Relaxed structures: ZrOsP

In ZrOsP, one P atom in 9 (next to 6 Os and 3 Zr) was replaced by S, As or Se. All runs used one cell of 27 atoms, in which the atoms and the lattice relaxed.

ZrOsP (P31m), relaxed in r2SCAN (VASP):
{"group": "P31m", "cell": {"a": 6.423, "c": 3.869}, "sites": [["Os", "3c", 0, 0.247, 0.9999], ["P", "1a", 0, 0, 0.5002], ["P", "2b", "1/3", "2/3", 0.0001], ["Zr", "3c", 0, 0.5833, 0.4999]]}

ZrOsP (P31m), relaxed in PBEsol (VASP):
{"group": "P31m", "cell": {"a": 6.398, "c": 3.836}, "sites": [["Os", "3c", 0, 0.2461, 0.0003], ["P", "1a", 0, 0, 0.5001], ["P", "2b", "1/3", "2/3", 0.9996], ["Zr", "3c", 0, 0.5837, 0.4999]]}

S substituting for P (next to 6 Os and 3 Zr) in ZrOsP (P31m), 1 in 9, relaxed in r2SCAN (VASP):
{"group": "R3m", "cell": {"a": 11.098, "c": 11.696}, "sites": [["Os", "9b", 0.1656, 0.0828, 0.332], ["Os", "9b", 0.166, 0.083, 0.6594], ["Os", "9b", 0.1669, 0.0835, 0.0066], ["P", "3a", 0, 0, 0.1697], ["P", "3a", 0, 0, 0.4943], ["P", "18c", 0, 0.3324, 0.0004], ["S", "3a", 0, 0, 0.8381], ["Zr", "9b", 0.0526, 0.5263, 0.1659], ["Zr", "9b", 0.0535, 0.5267, 0.8351], ["Zr", "9b", 0.0646, 0.5323, 0.4994]]}

S substituting for P (next to 6 Os and 3 Zr) in ZrOsP (P31m), 1 in 9, relaxed in PBEsol (VASP):
{"group": "R3m", "cell": {"a": 11.048, "c": 11.599}, "sites": [["Os", "9b", 0.165, 0.0825, 0.661], ["Os", "9b", 0.1652, 0.0826, 0.3321], ["Os", "9b", 0.166, 0.083, 0.0058], ["P", "3a", 0, 0, 0.1692], ["P", "3a", 0, 0, 0.4953], ["P", "18c", 0.0007, 0.334, 0.6669], ["S", "3a", 0, 0, 0.8369], ["Zr", "9b", 0.0529, 0.5264, 0.166], ["Zr", "9b", 0.0538, 0.5269, 0.8347], ["Zr", "9b", 0.0637, 0.5319, 0.4995]]}

As substituting for P (next to 6 Os and 3 Zr) in ZrOsP (P31m), 1 in 9, relaxed in r2SCAN (VASP):
{"group": "R3m", "cell": {"a": 11.127, "c": 11.716}, "sites": [["As", "3a", 0, 0, 0.833], ["Os", "9b", 0.1647, 0.0824, 0.3337], ["Os", "9b", 0.1667, 0.0834, 0.0047], ["Os", "9b", 0.1669, 0.0834, 0.6616], ["P", "3a", 0, 0, 0.1683], ["P", "3a", 0, 0, 0.4989], ["P", "18c", 0.0001, 0.3336, 0], ["Zr", "9b", 0.052, 0.526, 0.5005], ["Zr", "9b", 0.0539, 0.5269, 0.1663], ["Zr", "9b", 0.055, 0.5275, 0.8331]]}

As substituting for P (next to 6 Os and 3 Zr) in ZrOsP (P31m), 1 in 9, relaxed in PBEsol (VASP):
{"group": "R3m", "cell": {"a": 11.08, "c": 11.624}, "sites": [["As", "3a", 0, 0, 0.8329], ["Os", "9b", 0.1642, 0.0821, 0.3337], ["Os", "9b", 0.166, 0.083, 0.0045], ["Os", "9b", 0.1662, 0.0831, 0.6616], ["P", "3a", 0, 0, 0.1686], ["P", "3a", 0, 0, 0.4986], ["P", "18c", 0.0001, 0.3332, 0.3334], ["Zr", "9b", 0.0526, 0.5263, 0.5004], ["Zr", "9b", 0.0539, 0.5269, 0.1664], ["Zr", "9b", 0.0554, 0.5277, 0.8332]]}

Se substituting for P (next to 6 Os and 3 Zr) in ZrOsP (P31m), 1 in 9, relaxed in r2SCAN (VASP):
{"group": "R3m", "cell": {"a": 11.114, "c": 11.771}, "sites": [["Os", "9b", 0.1652, 0.0826, 0.3329], ["Os", "9b", 0.168, 0.084, 0.6582], ["Os", "9b", 0.168, 0.084, 0.0079], ["P", "3a", 0, 0, 0.1697], ["P", "3a", 0, 0, 0.4961], ["P", "18c", 0.0003, 0.3336, 0.0003], ["Se", "3a", 0, 0, 0.8336], ["Zr", "9b", 0.053, 0.5265, 0.1664], ["Zr", "9b", 0.0541, 0.5271, 0.8337], ["Zr", "9b", 0.0556, 0.5278, 0.5005]]}

Se substituting for P (next to 6 Os and 3 Zr) in ZrOsP (P31m), 1 in 9, relaxed in PBEsol (VASP):
{"group": "R3m", "cell": {"a": 11.064, "c": 11.679}, "sites": [["Os", "9b", 0.1648, 0.0824, 0.3331], ["Os", "9b", 0.167, 0.0835, 0.6588], ["Os", "9b", 0.1672, 0.0836, 0.0075], ["P", "3a", 0, 0, 0.1697], ["P", "3a", 0, 0, 0.4963], ["P", "18c", 0.0003, 0.3336, 0.0002], ["Se", "3a", 0, 0, 0.8336], ["Zr", "9b", 0.0527, 0.5264, 0.1664], ["Zr", "9b", 0.0545, 0.5272, 0.8337], ["Zr", "9b", 0.0559, 0.528, 0.5003]]}
